Relaxed structures: BiB3O6

In BiB3O6, every Bi atom was replaced by As or Sb. Each began in the structure of BiB3O6, and the atoms and the lattice relaxed within its symmetry.

BiB3O6 (C2), relaxed in LAK (VASP):
{"group": "C2", "cell": {"a": 7.154, "b": 5.038, "c": 6.571, "beta": 105.27}, "sites": [["B", "2b", 0, 0.7087, 0.5], ["B", "4c", 0.2486, 0.5555, 0.3057], ["Bi", "2a", 0, 0.0043, 0], ["O", "4c", 0.0933, 0.8857, 0.6822], ["O", "4c", 0.1457, 0.5411, 0.4497], ["O", "4c", 0.2097, 0.7037, 0.1242]]}

AsB3O6 (C2), relaxed in LAK (VASP):
{"group": "C2", "cell": {"a": 7.056, "b": 5.026, "c": 6.306, "beta": 105.98}, "sites": [["As", "2a", 0, 0.9408, 0], ["B", "2b", 0, 0.7166, 0.5], ["B", "4c", 0.2448, 0.5588, 0.2973], ["O", "4c", 0.0922, 0.8967, 0.6929], ["O", "4c", 0.1498, 0.5501, 0.4542], ["O", "4c", 0.1919, 0.7082, 0.107]]}

AsB3O6 (C2), relaxed in LDA (CP2K):
{"group": "C2", "cell": {"a": 6.918, "b": 5.031, "c": 6.223, "beta": 105.3}, "sites": [["As", "2a", 0, 0.9396, 0], ["B", "2b", 0, 0.7183, 0.5], ["B", "4c", 0.2477, 0.5602, 0.2964], ["O", "4c", 0.0872, 0.897, 0.6937], ["O", "4c", 0.1542, 0.5535, 0.4583], ["O", "4c", 0.1966, 0.703, 0.1024]]}

SbB3O6 (C2), relaxed in LAK (VASP):
{"group": "C2", "cell": {"a": 7.169, "b": 5.008, "c": 6.444, "beta": 105.93}, "sites": [["B", "2b", 0, 0.7105, 0.5], ["B", "4c", 0.2448, 0.5561, 0.3025], ["O", "4c", 0.0943, 0.891, 0.6876], ["O", "4c", 0.1469, 0.5429, 0.4527], ["O", "4c", 0.1975, 0.7064, 0.1179], ["Sb", "2a", 0, 0.9818, 0]]}

SbB3O6 (C2), relaxed in LDA (CP2K):
{"group": "C2", "cell": {"a": 7.162, "b": 4.835, "c": 6.369, "beta": 105.31}, "sites": [["B", "2b", 0, 0.7062, 0.5], ["B", "4c", 0.2461, 0.557, 0.3022], ["O", "4c", 0.0916, 0.8912, 0.687], ["O", "4c", 0.1457, 0.5334, 0.4516], ["O", "4c", 0.202, 0.7096, 0.1155], ["Sb", "2a", 0, 0.9965, 0]]}
